Relaxed structures: AuCu

In AuCu, every Au atom was replaced by Cd or Pt. Each began in the structure of AuCu, and the atoms and the lattice relaxed within its symmetry.

AuCu (Amm2), unstable to distortion according to a learned potential, relaxed in PBEsol (GPAW):
{"group": "Amm2", "cell": {"a": 2.758, "b": 2.716, "c": 8.19}, "sites": [["Au", "2a", 0, 0, 0.1354], ["Cu", "2b", 0.5, 0, 0.8646]]}

CdCu (Amm2), unstable to distortion according to a learned potential, relaxed in PBEsol (GPAW) (doubtful):
{"group": "Amm2", "cell": {"a": 2.813, "b": 2.85, "c": 8.28}, "sites": [["Cd", "2a", 0, 0, 0.8633], ["Cu", "2b", 0.5, 0, 0.1367]]}

CdCu (Amm2), held on the lattice of AuCu, relaxed in PBEsol (GPAW):
{"group": "Amm2", "cell": {"a": 2.758, "b": 2.716, "c": 8.19}, "sites": [["Cd", "2a", 0, 0, 0.1351], ["Cu", "2b", 0.5, 0, 0.8649]]}
